Relaxed structures: YBa2Cu3O7

Biaxial strain was applied to YBa2Cu3O7 in the (010) plane. Positive strain is tensile. The atoms and the rest of the lattice relaxed, so that the only stress is the imposed one.

YBa2Cu3O7 (Pmmm), relaxed in PBEsol (VASP):
{"group": "Pmmm", "cell": {"a": 3.787, "b": 3.867, "c": 11.501}, "sites": [["Ba", "2t", 0.5, 0.5, 0.1816], ["Cu", "1a", 0, 0, 0], ["Cu", "2q", 0, 0, 0.3509], ["O", "1e", 0, 0.5, 0], ["O", "2q", 0, 0, 0.1617], ["O", "2r", 0, 0.5, 0.3768], ["O", "2s", 0.5, 0, 0.3784], ["Y", "1h", 0.5, 0.5, 0.5]]}

YBa2Cu3O7 (Pmmm), -1.5% biaxial strain in the (010) plane, relaxed in PBEsol (VASP):
{"group": "Pmmm", "cell": {"a": 3.73, "b": 3.917, "c": 11.328}, "sites": [["Ba", "2t", 0.5, 0.5, 0.181], ["Cu", "1a", 0, 0, 0], ["Cu", "2q", 0, 0, 0.3503], ["O", "1e", 0, 0.5, 0], ["O", "2q", 0, 0, 0.163], ["O", "2r", 0, 0.5, 0.3743], ["O", "2s", 0.5, 0, 0.3796], ["Y", "1h", 0.5, 0.5, 0.5]]}

YBa2Cu3O7 (Pmmm), -3% biaxial strain in the (010) plane, relaxed in PBEsol (VASP):
{"group": "Pmmm", "cell": {"a": 3.674, "b": 3.969, "c": 11.156}, "sites": [["Ba", "2t", 0.5, 0.5, 0.1803], ["Cu", "1a", 0, 0, 0], ["Cu", "2q", 0, 0, 0.3498], ["O", "1e", 0, 0.5, 0], ["O", "2q", 0, 0, 0.1642], ["O", "2r", 0, 0.5, 0.3724], ["O", "2s", 0.5, 0, 0.3808], ["Y", "1h", 0.5, 0.5, 0.5]]}

YBa2Cu3O7 (Pmmm), -4.5% biaxial strain in the (010) plane, relaxed in PBEsol (VASP):
{"group": "Pmmm", "cell": {"a": 3.617, "b": 4.024, "c": 10.983}, "sites": [["Ba", "2t", 0.5, 0.5, 0.1796], ["Cu", "1a", 0, 0, 0], ["Cu", "2q", 0, 0, 0.3495], ["O", "1e", 0, 0.5, 0], ["O", "2q", 0, 0, 0.1654], ["O", "2r", 0, 0.5, 0.3709], ["O", "2s", 0.5, 0, 0.3822], ["Y", "1h", 0.5, 0.5, 0.5]]}

YBa2Cu3O7 (Pmmm), -4.5% biaxial strain in the (010) plane, other dimensions held, relaxed in PBEsol (VASP):
{"group": "Pmmm", "cell": {"a": 3.617, "b": 3.867, "c": 10.983}, "sites": [["Ba", "2t", 0.5, 0.5, 0.1804], ["Cu", "1a", 0, 0, 0], ["Cu", "2q", 0, 0, 0.3508], ["O", "1e", 0, 0.5, 0], ["O", "2q", 0, 0, 0.1654], ["O", "2r", 0, 0.5, 0.3718], ["O", "2s", 0.5, 0, 0.3798], ["Y", "1h", 0.5, 0.5, 0.5]]}
